Relaxed structures: Fe3Co2Ni

Biaxial strain was applied to Fe3Co2Ni in the (100) plane. Positive strain is tensile. The atoms and the rest of the lattice relaxed, so that the only stress is the imposed one.

Fe3Co2Ni (P4/mmm), -1% biaxial strain in the (100) plane, spin-polarized, relaxed in PBE (GPAW):
{"group": "Pmmm", "cell": {"a": 2.854, "b": 2.935, "c": 8.278}, "sites": [["Co", "2t", 0.5, 0.5, 0.3309], ["Fe", "1c", 0, 0, 0.5], ["Fe", "2q", 0, 0, 0.1664], ["Ni", "1f", 0.5, 0.5, 0]]}

Fe3Co2Ni (P4/mmm), -0.5% biaxial strain in the (100) plane, spin-polarized, relaxed in PBE (GPAW):
{"group": "Pmmm", "cell": {"a": 2.869, "b": 2.909, "c": 8.32}, "sites": [["Co", "2t", 0.5, 0.5, 0.3311], ["Fe", "1c", 0, 0, 0.5], ["Fe", "2q", 0, 0, 0.1666], ["Ni", "1f", 0.5, 0.5, 0]]}

Fe3Co2Ni (P4/mmm), +0.5% biaxial strain in the (100) plane, spin-polarized, relaxed in PBE (GPAW):
{"group": "Pmmm", "cell": {"a": 2.86, "b": 2.898, "c": 8.403}, "sites": [["Co", "2t", 0.5, 0.5, 0.3314], ["Fe", "1c", 0, 0, 0.5], ["Fe", "2q", 0, 0, 0.167], ["Ni", "1f", 0.5, 0.5, 0]]}

Fe3Co2Ni (P4/mmm), +1% biaxial strain in the (100) plane, spin-polarized, relaxed in PBE (GPAW):
{"group": "Pmmm", "cell": {"a": 2.839, "b": 2.912, "c": 8.445}, "sites": [["Co", "2t", 0.5, 0.5, 0.3316], ["Fe", "1c", 0, 0, 0.5], ["Fe", "2q", 0, 0, 0.1672], ["Ni", "1f", 0.5, 0.5, 0]]}

Fe3Co2Ni (P4/mmm), +1% biaxial strain in the (100) plane, other dimensions held, spin-polarized, relaxed in PBE (GPAW):
{"group": "Pmmm", "cell": {"a": 2.883, "b": 2.912, "c": 8.445}, "sites": [["Co", "2t", 0.5, 0.5, 0.3313], ["Fe", "1c", 0, 0, 0.5], ["Fe", "2q", 0, 0, 0.167], ["Ni", "1f", 0.5, 0.5, 0]]}
